Crystal record: ZrMo3C2N2 (Pmmm)

This crystal was built from ZrNb3C2N2 (Pmmm; itself made from NbN by substitution) by replacing Nb by Mo.

Method
We optimised the atoms and lattice with plane-wave r2SCAN in our DFT code, keeping the symmetry. We then ran the hybrid HSE06 (our DFT code) on the result. For comparison we relaxed it with PBEsol (our DFT code) and the machine-learned potential PET-OMAD-S.

Computing times, on virtual CPUs of a shared AMD EPYC server
Method | k-points | One run
r2SCAN (our DFT code) | 11×8×6 | 44 s on 1 CPU
r2SCAN (VASP) | 11×8×6 | not given
PBEsol (our DFT code) | 11×8×6 | 32 s on 1 CPU
TM (VASP) | 11×8×6 | not given
r2SCAN (our DFT code, second run) | 11×8×6 | 27 s on 1 CPU
HSE06 (our DFT code) | 9×7×5 | 39 s on 4 CPUs
PET-OMAD-S | n/a | under 1 s on 1 CPU
One run is the wall time to compute the 8-atom cell from scratch, at fixed geometry with those k-points, plus any analysis of its bands, orbitals and charges, which differs between methods.

A machine-learned potential finds that this structure, once disturbed, distorts and gains at least 86 meV per atom. The formation energy's elemental references include diamond-cubic C. HSE06 tends to make a metal's bands too wide and its moments too large, so a GGA is often nearer to measurement. The density of states is a broadened average over interpolated bands, and can be 20% or more from the value at the Fermi level itself.

Properties
Method | Formation energy (eV/atom) | Volume per atom (Å³) | Density of states at E_F (states/eV per atom) | Highest phonon at Γ (cm⁻¹)
r2SCAN | −0.420 | 10.72 | 0.64 | n/a
HSE06 | n/a | n/a | 0.51 | n/a
PBEsol | −0.453 | 10.49 | 0.65 | 622
PET-OMAD-S | −0.470 | 10.48 | n/a | 657

It has no band gap in r2SCAN, and the states at the Fermi level are mainly Mo d. It has none in HSE06 either.

Stability
At 0 K, PBEsol finds it unstable, with imaginary vibration at the zone centre (down to 237i cm⁻¹).

Structure
data_ZrMo3C2N2
_symmetry_space_group_name_H-M 'Pmmm'
_symmetry_Int_Tables_number 47
_cell_length_a 3.104
_cell_length_b 4.478
_cell_length_c 6.173
_cell_angle_alpha 90
_cell_angle_beta 90
_cell_angle_gamma 90
loop_
_atom_site_label
_atom_site_fract_x
_atom_site_fract_y
_atom_site_fract_z
C1 0 0 0
C2 0 0 0.5
N1 0.5 0.5 0.2436
Zr1 0 0.5 0.5
Mo1 0.5 0 0.255
Mo2 0 0.5 0